Relaxed structures from a DFT study of SnO2 (P42/mnm) with H on 2.08% of the O sites (1.1×10²¹ cm⁻³); periodic array of neutral dopants, at the undoped r2SCAN lattice

They can include metastable forms, forms that only their symmetry keeps from distorting, and reference structures, such as a clean host or a free molecule. Many lattices were held, and may come from another functional.

A doped cell (1 H, 47 O and 24 Sn atoms), relaxed in r2SCAN on the undoped crystal's lattice:
72
Lattice="0 9.5187 0 -9.5187 0 0 4.7593 4.7593 9.6027" pbc="T T T"
H -8.076 1.443 0.017
O -3.3 1.445 0
O -6.247 3.272 0
O -1.464 3.316 0.001
Sn -4.759 4.759 0
Sn -0.012 4.771 0.001
O -8.074 6.219 0
O -3.309 6.21 -0.001
O -1.468 8.05 0
O -6.202 8.054 0.001
Sn -4.748 9.506 0.001
Sn -0.042 9.476 0.001
O -5.723 0.915 1.58
O -0.885 0.958 1.58
Sn -7.106 2.413 1.646
Sn -2.384 2.387 1.599
O -8.603 3.796 1.58
O -3.855 3.821 1.598
O -5.697 5.663 1.598
O -0.924 5.681 1.605
Sn -7.132 7.135 1.599
Sn -2.39 7.129 1.602
O -8.56 8.634 1.58
O -3.837 8.595 1.605
O -6.202 3.317 3.223
O -1.46 3.304 3.2
Sn -4.751 4.768 3.209
Sn -0.002 4.751 3.203
O -3.304 6.215 3.199
O 1.448 6.21 3.191
O -6.214 8.059 3.2
O -1.445 8.073 3.18
Sn -4.768 9.517 3.203
Sn 0.009 9.527 3.199
O -3.309 10.968 3.191
O 1.464 10.984 3.198
Sn 2.389 2.389 4.819
O -3.829 3.838 4.809
O 0.93 3.834 4.803
O -5.68 5.689 4.809
O -0.926 5.688 4.801
Sn -2.372 7.147 4.782
Sn 2.374 7.133 4.801
O -3.831 8.593 4.801
O 0.932 8.598 4.794
O -5.685 10.448 4.803
O -0.921 10.45 4.794
Sn -2.386 11.892 4.801
O -6.203 3.315 6.423
O -1.455 3.299 6.403
Sn -4.749 4.769 6.405
Sn -0.009 4.757 6.401
O -3.293 6.226 6.406
O 1.449 6.209 6.413
O -6.219 8.063 6.403
O -1.439 8.079 6.374
Sn -4.762 9.51 6.401
Sn 0.011 9.53 6.393
O -3.311 10.969 6.412
O 1.457 10.976 6.403
O -0.968 5.674 8.024
O 3.877 5.72 8.024
Sn 2.376 7.146 8.005
Sn -2.338 7.181 7.951
O -3.844 8.552 8.024
O 0.902 8.58 8.004
O -0.939 10.421 8.004
O 3.836 10.441 7.999
Sn -2.373 11.895 8.005
Sn 2.371 11.89 8
O -3.799 13.396 8.025
O 0.921 13.355 7.998
